Relaxed structures: K2TlInCl8

Hydrostatic pressure was applied to K2TlInCl8. The atoms and the lattice relaxed at each pressure.

K2TlInCl8 (I-4), relaxed in AM05 (VASP):
{"group": "I-4", "cell": {"a": 7.011, "c": 15.871}, "sites": [["Cl", "8g", 0.1547, 0.7399, 0.1685], ["Cl", "8g", 0.1573, 0.2497, 0.583], ["In", "2c", 0, 0.5, 0.25], ["K", "2a", 0, 0, 0], ["K", "2d", 0, 0.5, 0.75], ["Tl", "2b", 0, 0, 0.5]]}

K2TlInCl8 (I-4), relaxed in LDA (CP2K):
{"group": "I-4", "cell": {"a": 6.721, "c": 14.46}, "sites": [["Cl", "8g", 0.1763, 0.739, 0.1599], ["Cl", "8g", 0.1799, 0.2485, 0.5924], ["In", "2c", 0, 0.5, 0.25], ["K", "2a", 0, 0, 0], ["K", "2d", 0, 0.5, 0.75], ["Tl", "2b", 0, 0, 0.5]]}

K2TlInCl8 (I-4), at 1 GPa, relaxed in r2SCAN (our DFT code):
{"group": "I-4", "cell": {"a": 6.822, "c": 14.832}, "sites": [["Cl", "8g", 0.1686, 0.7405, 0.1627], ["Cl", "8g", 0.1711, 0.2508, 0.5889], ["In", "2c", 0, 0.5, 0.25], ["K", "2a", 0, 0, 0], ["K", "2d", 0, 0.5, 0.75], ["Tl", "2b", 0, 0, 0.5]]}

K2TlInCl8 (I-4), at 1 GPa, relaxed in PBEsol (our DFT code):
{"group": "I-4", "cell": {"a": 6.772, "c": 14.683}, "sites": [["Cl", "8g", 0.1711, 0.7402, 0.1617], ["Cl", "8g", 0.1748, 0.2485, 0.5904], ["In", "2c", 0, 0.5, 0.25], ["K", "2a", 0, 0, 0], ["K", "2d", 0, 0.5, 0.75], ["Tl", "2b", 0, 0, 0.5]]}

K2TlInCl8 (I-4), at 1 GPa, relaxed in AM05 (VASP):
{"group": "I-4", "cell": {"a": 6.861, "c": 15.148}, "sites": [["Cl", "8g", 0.1632, 0.7409, 0.1647], ["Cl", "8g", 0.1662, 0.2498, 0.5871], ["In", "2c", 0, 0.5, 0.25], ["K", "2a", 0, 0, 0], ["K", "2d", 0, 0.5, 0.75], ["Tl", "2b", 0, 0, 0.5]]}

K2TlInCl8 (I-4), at 1 GPa, relaxed in LDA (CP2K):
{"group": "I-4", "cell": {"a": 6.641, "c": 14.214}, "sites": [["Cl", "8g", 0.1796, 0.7403, 0.1585], ["Cl", "8g", 0.1836, 0.2491, 0.5939], ["In", "2c", 0, 0.5, 0.25], ["K", "2a", 0, 0, 0], ["K", "2d", 0, 0.5, 0.75], ["Tl", "2b", 0, 0, 0.5]]}

K2TlInCl8 (I-4), at 2 GPa, relaxed in r2SCAN (our DFT code):
{"group": "I-4", "cell": {"a": 6.74, "c": 14.559}, "sites": [["Cl", "8g", 0.1725, 0.7414, 0.1613], ["Cl", "8g", 0.1752, 0.2512, 0.5905], ["In", "2c", 0, 0.5, 0.25], ["K", "2a", 0, 0, 0], ["K", "2d", 0, 0.5, 0.75], ["Tl", "2b", 0, 0, 0.5]]}

K2TlInCl8 (I-4), at 2 GPa, relaxed in PBEsol (our DFT code):
{"group": "I-4", "cell": {"a": 6.687, "c": 14.389}, "sites": [["Cl", "8g", 0.1755, 0.741, 0.16], ["Cl", "8g", 0.1794, 0.2488, 0.5922], ["In", "2c", 0, 0.5, 0.25], ["K", "2a", 0, 0, 0], ["K", "2d", 0, 0.5, 0.75], ["Tl", "2b", 0, 0, 0.5]]}

K2TlInCl8 (I-4), at 2 GPa, relaxed in AM05 (VASP):
{"group": "I-4", "cell": {"a": 6.759, "c": 14.742}, "sites": [["Cl", "8g", 0.1688, 0.7416, 0.1624], ["Cl", "8g", 0.1723, 0.2497, 0.5896], ["In", "2c", 0, 0.5, 0.25], ["K", "2a", 0, 0, 0], ["K", "2d", 0, 0.5, 0.75], ["Tl", "2b", 0, 0, 0.5]]}

K2TlInCl8 (I-4), at 2 GPa, relaxed in LDA (CP2K):
{"group": "I-4", "cell": {"a": 6.578, "c": 14.023}, "sites": [["Cl", "8g", 0.1824, 0.7412, 0.1574], ["Cl", "8g", 0.1865, 0.2496, 0.5951], ["In", "2c", 0, 0.5, 0.25], ["K", "2a", 0, 0, 0], ["K", "2d", 0, 0.5, 0.75], ["Tl", "2b", 0, 0, 0.5]]}

K2TlInCl8 (I-4), at 3 GPa, relaxed in r2SCAN (our DFT code):
{"group": "I-4", "cell": {"a": 6.673, "c": 14.346}, "sites": [["Cl", "8g", 0.1756, 0.7422, 0.1601], ["Cl", "8g", 0.1785, 0.2515, 0.5918], ["In", "2c", 0, 0.5, 0.25], ["K", "2a", 0, 0, 0], ["K", "2d", 0, 0.5, 0.75], ["Tl", "2b", 0, 0, 0.5]]}

K2TlInCl8 (I-4), at 3 GPa, relaxed in PBEsol (our DFT code):
{"group": "I-4", "cell": {"a": 6.618, "c": 14.166}, "sites": [["Cl", "8g", 0.179, 0.7417, 0.1587], ["Cl", "8g", 0.1831, 0.2489, 0.5936], ["In", "2c", 0, 0.5, 0.25], ["K", "2a", 0, 0, 0], ["K", "2d", 0, 0.5, 0.75], ["Tl", "2b", 0, 0, 0.5]]}

K2TlInCl8 (I-4), at 3 GPa, relaxed in AM05 (VASP):
{"group": "I-4", "cell": {"a": 6.681, "c": 14.452}, "sites": [["Cl", "8g", 0.1732, 0.742, 0.1607], ["Cl", "8g", 0.177, 0.2496, 0.5914], ["In", "2c", 0, 0.5, 0.25], ["K", "2a", 0, 0, 0], ["K", "2d", 0, 0.5, 0.75], ["Tl", "2b", 0, 0, 0.5]]}

K2TlInCl8 (I-4), at 3 GPa, relaxed in LDA (CP2K):
{"group": "I-4", "cell": {"a": 6.526, "c": 13.864}, "sites": [["Cl", "8g", 0.1847, 0.742, 0.1564], ["Cl", "8g", 0.189, 0.2499, 0.5961], ["In", "2c", 0, 0.5, 0.25], ["K", "2a", 0, 0, 0], ["K", "2d", 0, 0.5, 0.75], ["Tl", "2b", 0, 0, 0.5]]}
